Relaxed structures: BaHfS3

In BaHfS3, one S atom in 18 (6-fold site) was replaced by O, Se or I. All runs used one cell of 30 atoms, in which the atoms and the lattice relaxed.

BaHfS3 (Cmmm), relaxed in r2SCAN:
{"group": "Cmmm", "cell": {"a": 6.917, "b": 14.587, "c": 4.962}, "sites": [["Ba", "4i", 0, 0.1495, 0], ["Hf", "4j", 0, 0.3786, 0.5], ["S", "4f", 0.25, 0.25, 0.5], ["S", "4h", 0.2402, 0, 0.5], ["S", "4i", 0, 0.3673, 0]]}

BaHfS3 (Cmmm), relaxed in PBEsol:
{"group": "Cmmm", "cell": {"a": 6.798, "b": 14.428, "c": 4.918}, "sites": [["Ba", "4i", 0, 0.1504, 0], ["Hf", "4j", 0, 0.3793, 0.5], ["S", "4f", 0.25, 0.25, 0.5], ["S", "4h", 0.2346, 0, 0.5], ["S", "4i", 0, 0.3679, 0]]}

BaHfS3 (Cmmm), relaxed in r2SCAN+D3(BJ):
{"group": "Cmmm", "cell": {"a": 6.871, "b": 14.504, "c": 4.941}, "sites": [["Ba", "4i", 0, 0.1485, 0], ["Hf", "4j", 0, 0.3787, 0.5], ["S", "4f", 0.25, 0.25, 0.5], ["S", "4h", 0.2377, 0, 0.5], ["S", "4i", 0, 0.3678, 0]]}

O substituting for S (6-fold site) in BaHfS3 (Cmmm), 1 in 18, relaxed in r2SCAN:
{"group": "P-1", "cell": {"a": 8.555, "b": 9.11, "c": 9.6, "alpha": 79.47, "beta": 87.26, "gamma": 85.14}, "sites": [["Ba", "2i", 0.0412, 0.1512, 0.1323], ["Ba", "2i", 0.3197, 0.4957, 0.8158], ["Ba", "2i", 0.3559, 0.2121, 0.5154], ["Hf", "2i", 0.1401, 0.8246, 0.4666], ["Hf", "2i", 0.1632, 0.5614, 0.2183], ["Hf", "2i", 0.4807, 0.8809, 0.875], ["O", "1b", 0, 0, 0.5], ["S", "1c", 0, 0.5, 0], ["S", "2i", 0.012, 0.3571, 0.3604], ["S", "2i", 0.0247, 0.2227, 0.7322], ["S", "2i", 0.28, 0.7425, 0.0252], ["S", "2i", 0.3114, 0.8583, 0.668], ["S", "2i", 0.3271, 0.9873, 0.3069], ["S", "2i", 0.3309, 0.5902, 0.415], ["S", "2i", 0.3542, 0.129, 0.9122], ["S", "2i", 0.3655, 0.362, 0.1553]]}

O substituting for S (6-fold site) in BaHfS3 (Cmmm), 1 in 18, relaxed in PBEsol:
{"group": "P-1", "cell": {"a": 8.469, "b": 9.015, "c": 9.453, "alpha": 79.39, "beta": 87.55, "gamma": 84.83}, "sites": [["Ba", "2i", 0.0449, 0.1532, 0.1308], ["Ba", "2i", 0.3197, 0.499, 0.8153], ["Ba", "2i", 0.3569, 0.2115, 0.5155], ["Hf", "2i", 0.141, 0.8232, 0.4652], ["Hf", "2i", 0.1614, 0.562, 0.2182], ["Hf", "2i", 0.4801, 0.8819, 0.8752], ["O", "1b", 0, 0, 0.5], ["S", "1c", 0, 0.5, 0], ["S", "2i", 0.0116, 0.3579, 0.3613], ["S", "2i", 0.0271, 0.2188, 0.7364], ["S", "2i", 0.2783, 0.7443, 0.0252], ["S", "2i", 0.3117, 0.8582, 0.6677], ["S", "2i", 0.3288, 0.9861, 0.3066], ["S", "2i", 0.3327, 0.5876, 0.4179], ["S", "2i", 0.3546, 0.134, 0.9074], ["S", "2i", 0.3646, 0.3621, 0.1546]]}

O substituting for S (6-fold site) in BaHfS3 (Cmmm), 1 in 18, relaxed in r2SCAN+D3(BJ):
{"group": "P-1", "cell": {"a": 8.518, "b": 9.071, "c": 9.529, "alpha": 79.5, "beta": 87.38, "gamma": 85.08}, "sites": [["Ba", "2i", 0.0411, 0.1506, 0.1314], ["Ba", "2i", 0.3198, 0.4959, 0.8136], ["Ba", "2i", 0.3561, 0.2118, 0.5168], ["Hf", "2i", 0.1402, 0.8242, 0.466], ["Hf", "2i", 0.1628, 0.5612, 0.218], ["Hf", "2i", 0.4809, 0.8809, 0.8751], ["O", "1b", 0, 0, 0.5], ["S", "1c", 0, 0.5, 0], ["S", "2i", 0.0124, 0.3571, 0.3611], ["S", "2i", 0.0261, 0.222, 0.7338], ["S", "2i", 0.2801, 0.7434, 0.0262], ["S", "2i", 0.3109, 0.8587, 0.6682], ["S", "2i", 0.3272, 0.987, 0.3065], ["S", "2i", 0.3317, 0.5894, 0.4166], ["S", "2i", 0.354, 0.1304, 0.9102], ["S", "2i", 0.3657, 0.3624, 0.1549]]}

O substituting for S (6-fold site) in BaHfS3 (Cmmm), 1 in 18, relaxed in HSE06:
{"group": "P-1", "cell": {"a": 8.548, "b": 9.086, "c": 9.643, "alpha": 79.41, "beta": 87.02, "gamma": 84.81}, "sites": [["Ba", "2i", 0.0446, 0.1515, 0.1335], ["Ba", "2i", 0.3197, 0.4972, 0.8189], ["Ba", "2i", 0.3553, 0.2132, 0.5127], ["Hf", "2i", 0.1407, 0.8242, 0.4671], ["Hf", "2i", 0.162, 0.5629, 0.2178], ["Hf", "2i", 0.4794, 0.8819, 0.8745], ["O", "1b", 0, 0, 0.5], ["S", "1c", 0, 0.5, 0], ["S", "2i", 0.0102, 0.3581, 0.3586], ["S", "2i", 0.0251, 0.2209, 0.7303], ["S", "2i", 0.2755, 0.7448, 0.0225], ["S", "2i", 0.3131, 0.8575, 0.6671], ["S", "2i", 0.3288, 0.9874, 0.308], ["S", "2i", 0.3313, 0.5899, 0.412], ["S", "2i", 0.3548, 0.131, 0.9141], ["S", "2i", 0.3657, 0.3628, 0.1542]]}

Se substituting for S (6-fold site) in BaHfS3 (Cmmm), 1 in 18, relaxed in r2SCAN:
{"group": "P-1", "cell": {"a": 8.553, "b": 9.361, "c": 9.675, "alpha": 78.97, "beta": 88.21, "gamma": 87.41}, "sites": [["Ba", "2i", 0.015, 0.1426, 0.1583], ["Ba", "2i", 0.3221, 0.187, 0.5133], ["Ba", "2i", 0.3459, 0.4797, 0.8227], ["Hf", "2i", 0.1663, 0.5502, 0.217], ["Hf", "2i", 0.1749, 0.785, 0.4622], ["Hf", "2i", 0.4926, 0.8821, 0.8756], ["S", "1b", 0, 0, 0.5], ["S", "2i", 0.0016, 0.767, 0.2573], ["S", "2i", 0.0072, 0.6262, 0.634], ["S", "2i", 0.3236, 0.0929, 0.9293], ["S", "2i", 0.326, 0.832, 0.6735], ["S", "2i", 0.3337, 0.3294, 0.1745], ["S", "2i", 0.3344, 0.7005, 0.0359], ["S", "2i", 0.3401, 0.5687, 0.4167], ["S", "2i", 0.353, 0.957, 0.3107], ["Se", "1c", 0, 0.5, 0]]}

Se substituting for S (6-fold site) in BaHfS3 (Cmmm), 1 in 18, relaxed in PBEsol:
{"group": "P-1", "cell": {"a": 8.426, "b": 9.211, "c": 9.648, "alpha": 78.73, "beta": 87.71, "gamma": 86.03}, "sites": [["Ba", "2i", 0.0183, 0.1424, 0.1621], ["Ba", "2i", 0.3169, 0.1872, 0.5092], ["Ba", "2i", 0.3514, 0.4788, 0.8266], ["Hf", "2i", 0.1613, 0.5534, 0.216], ["Hf", "2i", 0.1796, 0.7825, 0.4631], ["Hf", "2i", 0.489, 0.8846, 0.8752], ["S", "1b", 0, 0, 0.5], ["S", "2i", 0.0031, 0.226, 0.7386], ["S", "2i", 0.0141, 0.6222, 0.6364], ["S", "2i", 0.3215, 0.1015, 0.9307], ["S", "2i", 0.3256, 0.7059, 0.0326], ["S", "2i", 0.3281, 0.8326, 0.6718], ["S", "2i", 0.3335, 0.3303, 0.173], ["S", "2i", 0.3437, 0.5616, 0.4121], ["S", "2i", 0.3567, 0.9538, 0.3107], ["Se", "1c", 0, 0.5, 0]]}

Se substituting for S (6-fold site) in BaHfS3 (Cmmm), 1 in 18, relaxed in r2SCAN+D3(BJ):
{"group": "P-1", "cell": {"a": 8.502, "b": 9.329, "c": 9.597, "alpha": 79.06, "beta": 88.59, "gamma": 87.64}, "sites": [["Ba", "2i", 0.0127, 0.1424, 0.156], ["Ba", "2i", 0.3239, 0.1873, 0.5151], ["Ba", "2i", 0.3439, 0.4796, 0.8206], ["Hf", "2i", 0.1671, 0.5497, 0.2175], ["Hf", "2i", 0.1739, 0.7856, 0.4613], ["Hf", "2i", 0.4934, 0.8816, 0.8762], ["S", "1b", 0, 0, 0.5], ["S", "2i", 0.0006, 0.2337, 0.745], ["S", "2i", 0.006, 0.6266, 0.633], ["S", "2i", 0.322, 0.0926, 0.9267], ["S", "2i", 0.3263, 0.8324, 0.6732], ["S", "2i", 0.3339, 0.3298, 0.1743], ["S", "2i", 0.335, 0.7006, 0.0367], ["S", "2i", 0.3419, 0.5696, 0.4189], ["S", "2i", 0.3509, 0.9578, 0.3092], ["Se", "1c", 0, 0.5, 0]]}

Se substituting for S (6-fold site) in BaHfS3 (Cmmm), 1 in 18, relaxed in HSE06:
{"group": "P-1", "cell": {"a": 8.548, "b": 9.307, "c": 9.779, "alpha": 78.71, "beta": 87.26, "gamma": 86.19}, "sites": [["Ba", "2i", 0.0201, 0.1426, 0.1634], ["Ba", "2i", 0.3159, 0.1873, 0.5088], ["Ba", "2i", 0.3518, 0.4784, 0.8278], ["Hf", "2i", 0.162, 0.5522, 0.2159], ["Hf", "2i", 0.1796, 0.7826, 0.4635], ["Hf", "2i", 0.4886, 0.8842, 0.8745], ["S", "1b", 0, 0, 0.5], ["S", "2i", 0.0023, 0.7724, 0.2634], ["S", "2i", 0.0143, 0.6229, 0.6373], ["S", "2i", 0.3245, 0.0984, 0.935], ["S", "2i", 0.326, 0.8317, 0.6735], ["S", "2i", 0.3285, 0.7026, 0.0325], ["S", "2i", 0.3328, 0.3286, 0.1747], ["S", "2i", 0.3399, 0.5629, 0.4102], ["S", "2i", 0.3602, 0.9534, 0.3142], ["Se", "1c", 0, 0.5, 0]]}

I substituting for S (6-fold site) in BaHfS3 (Cmmm), 1 in 18, relaxed in r2SCAN:
{"group": "P-1", "cell": {"a": 8.673, "b": 9.347, "c": 9.792, "alpha": 78.44, "beta": 86.57, "gamma": 86.83}, "sites": [["Ba", "2i", 0.0387, 0.1244, 0.1726], ["Ba", "2i", 0.3169, 0.1835, 0.5193], ["Ba", "2i", 0.3622, 0.4827, 0.8194], ["Hf", "2i", 0.1774, 0.7875, 0.472], ["Hf", "2i", 0.1834, 0.5517, 0.2415], ["Hf", "2i", 0.4878, 0.8819, 0.8769], ["I", "1c", 0, 0.5, 0], ["S", "1b", 0, 0, 0.5], ["S", "2i", 0.0038, 0.6257, 0.6358], ["S", "2i", 0.012, 0.768, 0.2667], ["S", "2i", 0.3156, 0.8334, 0.6839], ["S", "2i", 0.3265, 0.0976, 0.935], ["S", "2i", 0.3366, 0.3279, 0.1827], ["S", "2i", 0.3375, 0.6956, 0.043], ["S", "2i", 0.3439, 0.5651, 0.4327], ["S", "2i", 0.3619, 0.9543, 0.3175]]}

I substituting for S (6-fold site) in BaHfS3 (Cmmm), 1 in 18, relaxed in PBEsol:
{"group": "P-1", "cell": {"a": 8.529, "b": 9.217, "c": 9.73, "alpha": 78.29, "beta": 86.48, "gamma": 85.93}, "sites": [["Ba", "2i", 0.0373, 0.125, 0.1745], ["Ba", "2i", 0.3147, 0.1836, 0.5144], ["Ba", "2i", 0.365, 0.4814, 0.8224], ["Hf", "2i", 0.1795, 0.5539, 0.2401], ["Hf", "2i", 0.1807, 0.7857, 0.4726], ["Hf", "2i", 0.487, 0.8835, 0.8773], ["I", "1c", 0, 0.5, 0], ["S", "1b", 0, 0, 0.5], ["S", "2i", 0.0052, 0.7718, 0.2697], ["S", "2i", 0.0087, 0.6237, 0.6386], ["S", "2i", 0.3204, 0.8334, 0.681], ["S", "2i", 0.3238, 0.1034, 0.9343], ["S", "2i", 0.3297, 0.7001, 0.0401], ["S", "2i", 0.3354, 0.3292, 0.1795], ["S", "2i", 0.3468, 0.5598, 0.4303], ["S", "2i", 0.3628, 0.9517, 0.3153]]}

I substituting for S (6-fold site) in BaHfS3 (Cmmm), 1 in 18, relaxed in r2SCAN+D3(BJ):
{"group": "P-1", "cell": {"a": 8.608, "b": 9.317, "c": 9.697, "alpha": 78.54, "beta": 87.1, "gamma": 87.06}, "sites": [["Ba", "2i", 0.0339, 0.1248, 0.1691], ["Ba", "2i", 0.3188, 0.1837, 0.5207], ["Ba", "2i", 0.3597, 0.4828, 0.8164], ["Hf", "2i", 0.1763, 0.7882, 0.4706], ["Hf", "2i", 0.1836, 0.5517, 0.2415], ["Hf", "2i", 0.4892, 0.8813, 0.8776], ["I", "1c", 0, 0.5, 0], ["S", "1b", 0, 0, 0.5], ["S", "2i", 0.0033, 0.626, 0.635], ["S", "2i", 0.0089, 0.7676, 0.2631], ["S", "2i", 0.3168, 0.8335, 0.6831], ["S", "2i", 0.3241, 0.0972, 0.9317], ["S", "2i", 0.3361, 0.3283, 0.1823], ["S", "2i", 0.3379, 0.6958, 0.0433], ["S", "2i", 0.3453, 0.5661, 0.4349], ["S", "2i", 0.3596, 0.9549, 0.3155]]}

I substituting for S (6-fold site) in BaHfS3 (Cmmm), 1 in 18, relaxed in HSE06:
{"group": "P-1", "cell": {"a": 8.692, "b": 9.323, "c": 9.817, "alpha": 78.34, "beta": 86.2, "gamma": 86.38}, "sites": [["Ba", "2i", 0.044, 0.1242, 0.1762], ["Ba", "2i", 0.3123, 0.1822, 0.5187], ["Ba", "2i", 0.3646, 0.4846, 0.8206], ["Hf", "2i", 0.1796, 0.7859, 0.473], ["Hf", "2i", 0.1827, 0.5514, 0.2416], ["Hf", "2i", 0.4857, 0.8832, 0.8767], ["I", "1c", 0, 0.5, 0], ["S", "1b", 0, 0, 0.5], ["S", "2i", 0.0055, 0.6259, 0.6381], ["S", "2i", 0.0144, 0.7699, 0.2689], ["S", "2i", 0.3134, 0.8336, 0.6857], ["S", "2i", 0.3269, 0.0995, 0.9374], ["S", "2i", 0.337, 0.3264, 0.1845], ["S", "2i", 0.3383, 0.6935, 0.0427], ["S", "2i", 0.3423, 0.5608, 0.4331], ["S", "2i", 0.3655, 0.953, 0.3202]]}
